Relaxed structures: Al12Si

Films of Al12Si with (001) faces were cut to different thicknesses. Each has the bulk's composition, and bare surfaces. The in-plane lattice was held at the bulk's, and all atoms relaxed.

Al12Si (Im-3), relaxed in r2SCAN:
{"group": "Im-3", "cell": {"a": 7.546}, "sites": [["Al", "24g", 0, 0.3094, 0.1869], ["Si", "2a", 0, 0, 0]]}

Al12Si (Im-3), relaxed in PBEsol:
{"group": "Im-3", "cell": {"a": 7.572}, "sites": [["Al", "24g", 0, 0.3113, 0.1856], ["Si", "2a", 0, 0, 0]]}

Al12Si (Im-3), relaxed in r2SCAN+D3(BJ):
{"group": "Im-3", "cell": {"a": 7.498}, "sites": [["Al", "24g", 0, 0.3099, 0.1863], ["Si", "2a", 0, 0, 0]]}

The (001) surface of Al12Si (Im-3), 3.8 Å film, relaxed in r2SCAN:
13
Lattice="7.5463 0 0 0 7.5463 0 0 0 15.8584" pbc="T T F"
Al 1.38 0 6.519
Al 6.166 0 6.519
Al 3.773 1.384 6.542
Al 3.773 6.162 6.542
Al 1.454 2.343 7.929
Al 6.092 2.343 7.929
Si 3.773 3.773 7.929
Al 1.454 5.203 7.929
Al 6.092 5.203 7.929
Al 1.38 0 9.339
Al 6.166 0 9.339
Al 3.773 1.384 9.316
Al 3.773 6.162 9.316

The (001) surface of Al12Si (Im-3), 3.8 Å film, relaxed in PBEsol:
13
Lattice="7.5723 0 0 0 7.5723 0 0 0 15.8584" pbc="T T F"
Al 1.366 0 6.506
Al 6.206 0 6.506
Al 3.786 1.376 6.543
Al 3.786 6.196 6.543
Al 1.432 2.348 7.929
Al 6.141 2.348 7.929
Si 3.786 3.786 7.929
Al 1.432 5.224 7.929
Al 6.141 5.224 7.929
Al 3.786 1.376 9.316
Al 3.786 6.196 9.316
Al 1.366 0 9.353
Al 6.206 0 9.353

The (001) surface of Al12Si (Im-3), 3.8 Å film, relaxed in r2SCAN+D3(BJ):
13
Lattice="7.4976 0 0 0 7.4976 0 0 0 15.8584" pbc="T T F"
Al 1.37 0 6.518
Al 6.128 0 6.518
Al 3.749 1.395 6.542
Al 3.749 6.102 6.542
Al 1.433 2.334 7.929
Al 6.064 2.334 7.929
Si 3.749 3.749 7.929
Al 1.433 5.164 7.929
Al 6.064 5.164 7.929
Al 1.37 0 9.34
Al 6.128 0 9.34
Al 3.749 1.395 9.316
Al 3.749 6.102 9.316

The (001) surface of Al12Si (Im-3), 7.6 Å film, relaxed in r2SCAN:
26
Lattice="7.5463 0 0 0 7.5463 0 0 0 19.6447" pbc="T T F"
Al 1.358 0 6.645
Al 6.188 0 6.645
Al 3.773 1.375 6.65
Al 3.773 6.171 6.65
Si 3.773 3.773 7.575
Al 1.437 2.4 7.907
Al 6.11 2.4 7.907
Al 1.437 5.147 7.907
Al 6.11 5.147 7.907
Al 1.377 0 9.446
Al 6.169 0 9.446
Al 3.773 1.465 9.382
Al 3.773 6.082 9.382
Al 2.396 3.773 10.199
Al 5.15 3.773 10.199
Al 0 2.308 10.263
Al 0 5.238 10.263
Al 2.337 1.373 11.738
Al 5.21 1.373 11.738
Al 2.337 6.173 11.738
Al 5.21 6.173 11.738
Si 0 0 12.07
Al 0 2.398 12.994
Al 2.415 3.773 13
Al 5.131 3.773 13
Al 0 5.148 12.994

The (001) surface of Al12Si (Im-3), 7.6 Å film, relaxed in PBEsol:
26
Lattice="7.5723 0 0 0 7.5723 0 0 0 19.6447" pbc="T T F"
Al 1.363 0 6.63
Al 6.209 0 6.63
Al 3.786 1.391 6.635
Al 3.786 6.181 6.635
Si 3.786 3.786 7.705
Al 1.421 2.404 7.898
Al 6.151 2.404 7.898
Al 1.421 5.169 7.898
Al 6.151 5.169 7.898
Al 1.389 0 9.425
Al 6.183 0 9.425
Al 3.786 1.457 9.374
Al 3.786 6.115 9.374
Al 2.397 3.786 10.22
Al 5.175 3.786 10.22
Al 0 2.329 10.271
Al 0 5.244 10.271
Al 2.365 1.382 11.747
Al 5.207 1.382 11.747
Al 2.365 6.19 11.747
Al 5.207 6.19 11.747
Si 0 0 11.94
Al 0 2.395 13.01
Al 2.423 3.786 13.015
Al 5.15 3.786 13.015
Al 0 5.178 13.01

The (001) surface of Al12Si (Im-3), 7.6 Å film, relaxed in r2SCAN+D3(BJ):
26
Lattice="7.4976 0 0 0 7.4976 0 0 0 19.6447" pbc="T T F"
Al 1.347 0 6.641
Al 6.15 0 6.641
Al 3.749 1.372 6.649
Al 3.749 6.126 6.649
Si 3.749 3.749 7.606
Al 1.423 2.384 7.908
Al 6.075 2.384 7.908
Al 1.423 5.114 7.908
Al 6.075 5.114 7.908
Al 1.37 0 9.441
Al 6.127 0 9.441
Al 3.749 1.455 9.379
Al 3.749 6.043 9.379
Al 2.378 3.749 10.203
Al 5.119 3.749 10.203
Al 0 2.294 10.266
Al 0 5.203 10.266
Al 2.326 1.365 11.736
Al 5.172 1.365 11.736
Al 2.326 6.133 11.736
Al 5.172 6.133 11.736
Si 0 0 12.039
Al 0 2.377 12.996
Al 2.401 3.749 13.004
Al 5.096 3.749 13.004
Al 0 5.121 12.996

The (001) surface of Al12Si (Im-3), 11.4 Å film, relaxed in r2SCAN:
39
Lattice="7.5463 0 0 0 7.5463 0 0 0 23.431" pbc="T T F"
Al 1.343 0 6.601
Al 6.203 0 6.601
Al 3.773 1.379 6.711
Al 3.773 6.168 6.711
Si 3.773 3.773 7.83
Al 1.431 2.39 7.917
Al 6.115 2.39 7.917
Al 1.431 5.156 7.917
Al 6.115 5.156 7.917
Al 1.417 0 9.404
Al 6.129 0 9.404
Al 3.773 1.468 9.419
Al 3.773 6.078 9.419
Al 0 2.341 10.324
Al 2.368 3.773 10.263
Al 5.179 3.773 10.263
Al 0 5.205 10.324
Si 0 0 11.716
Al 2.321 1.408 11.716
Al 5.225 1.408 11.716
Al 2.321 6.138 11.716
Al 5.225 6.138 11.716
Al 0 2.341 13.107
Al 0 5.205 13.107
Al 2.368 3.773 13.168
Al 5.179 3.773 13.168
Al 1.417 0 14.027
Al 6.129 0 14.027
Al 3.773 1.468 14.012
Al 3.773 6.078 14.012
Al 1.431 2.39 15.514
Al 6.115 2.39 15.514
Al 1.431 5.156 15.514
Al 6.115 5.156 15.514
Si 3.773 3.773 15.601
Al 3.773 1.379 16.72
Al 3.773 6.168 16.72
Al 1.343 0 16.83
Al 6.203 0 16.83

The (001) surface of Al12Si (Im-3), 11.4 Å film, relaxed in PBEsol:
39
Lattice="7.5723 0 0 0 7.5723 0 0 0 23.431" pbc="T T F"
Al 1.344 0 6.595
Al 6.228 0 6.595
Al 3.786 1.387 6.699
Al 3.786 6.185 6.699
Al 1.422 2.404 7.899
Al 6.151 2.404 7.899
Si 3.786 3.786 7.851
Al 1.422 5.168 7.899
Al 6.151 5.168 7.899
Al 1.417 0 9.385
Al 6.156 0 9.385
Al 3.786 1.466 9.408
Al 3.786 6.106 9.408
Al 0 2.361 10.319
Al 2.378 3.786 10.269
Al 5.194 3.786 10.269
Al 0 5.211 10.319
Si 0 0 11.716
Al 2.336 1.411 11.716
Al 5.237 1.411 11.716
Al 2.336 6.161 11.716
Al 5.237 6.161 11.716
Al 0 2.361 13.112
Al 0 5.211 13.112
Al 2.378 3.786 13.162
Al 5.194 3.786 13.162
Al 1.417 0 14.046
Al 6.156 0 14.046
Al 3.786 1.466 14.023
Al 3.786 6.106 14.023
Al 1.422 2.404 15.532
Al 6.151 2.404 15.532
Al 1.422 5.168 15.532
Al 6.151 5.168 15.532
Si 3.786 3.786 15.58
Al 3.786 1.387 16.732
Al 3.786 6.185 16.732
Al 1.344 0 16.836
Al 6.228 0 16.836

The (001) surface of Al12Si (Im-3), 11.4 Å film, relaxed in r2SCAN+D3(BJ):
39
Lattice="7.4976 0 0 0 7.4976 0 0 0 23.431" pbc="T T F"
Al 1.335 0 6.607
Al 6.162 0 6.607
Al 3.749 1.374 6.713
Al 3.749 6.124 6.713
Si 3.749 3.749 7.843
Al 1.417 2.375 7.929
Al 6.081 2.375 7.929
Al 1.417 5.123 7.929
Al 6.081 5.123 7.929
Al 1.405 0 9.409
Al 6.093 0 9.409
Al 3.749 1.455 9.42
Al 3.749 6.043 9.42
Al 0 2.329 10.332
Al 2.355 3.749 10.273
Al 5.142 3.749 10.273
Al 0 5.169 10.332
Si 0 0 11.716
Al 2.311 1.397 11.716
Al 5.187 1.397 11.716
Al 2.311 6.101 11.716
Al 5.187 6.101 11.716
Al 0 2.329 13.1
Al 0 5.169 13.1
Al 2.355 3.749 13.158
Al 5.142 3.749 13.158
Al 1.405 0 14.022
Al 6.093 0 14.022
Al 3.749 1.455 14.011
Al 3.749 6.043 14.011
Al 1.417 2.375 15.502
Al 6.081 2.375 15.502
Al 1.417 5.123 15.502
Al 6.081 5.123 15.502
Si 3.749 3.749 15.588
Al 3.749 1.374 16.718
Al 3.749 6.124 16.718
Al 1.335 0 16.824
Al 6.162 0 16.824
